Nb3Mo5 (C2)

This crystal was modelled from Ta3Mo5 (C2) by replacing Ta by Nb.

The DFT code relaxed the cell in r2SCAN, with the DFT code's soft PAW datasets, plane waves to 500 eV, Gaussian smearing of 0.1 eV. A copy was also relaxed with the hybrid HSE06 and PBEsol.

Computing times, on virtual CPUs of a shared AMD EPYC server
Method | k-points | One run
r2SCAN | 9×9×8 | 2.9 min on 1 CPU
PBEsol | 9×9×8 | 1.7 min on 1 CPU
r2SCAN+SOC | 9×9×8 | 2.2 min on 4 CPUs
HSE06 | 7×7×7 | 75 s on 8 CPUs
HSEsol | 7×7×7 | 78 s on 8 CPUs
One run is the wall time to compute the 8-atom cell from scratch, at fixed geometry with those k-points, plus any analysis of its bands, orbitals and charges, which differs between methods.

The resistivity is only the part that phonons cause in a perfect, ordered crystal, by the Boltzmann equation with harmonic phonons and no thermal expansion. In tests, half of 74 compounds measured 1.1 to 2 times r2SCAN's value, or 1.2 to 2.1 times PBEsol's, in part from their defects. A quarter measured more, carbides often several times as much, and a few about a third less than was computed. The mean over directions is the inverse of the mean conductivity, and is near a polycrystal's value. HSE06 tends to make a metal's bands too wide and its moments too large, so a GGA is often nearer to measurement.

Monoclinic, C2 (No. 5), with a = 5.533 Å, b = 9.098 Å, c = 5.531 Å, β = 109.3°
Mo 2a (0, 0.509, 0), 2b (0, 0.009, 1/2), 2b (0, 0.502, 1/2), 4c (0.249, 0.254, 0.749)
Nb 2a (0, 0.001, 0), 4c (0.252, 0.257, 0.251)

Property | Method and value
Formation energy (eV/atom) | r2SCAN gives −0.108, HSE06 gives −0.118, PBEsol gives −0.104
Volume per atom (Å³) | r2SCAN gives 16.42, HSE06 gives 16.17, PBEsol gives 16.06
Resistivity from phonons at 300 K (mean over directions), in μΩ cm | r2SCAN gives 5.58, PBEsol gives 5.11
Bulk modulus (GPa) | PBEsol gives 243

It has no band gap in r2SCAN, and the states at the Fermi level are mainly Mo d and Nb d. It has none in HSE06 or HSEsol either.

At 0 K, r2SCAN finds no imaginary vibration in a supercell of 64 atoms.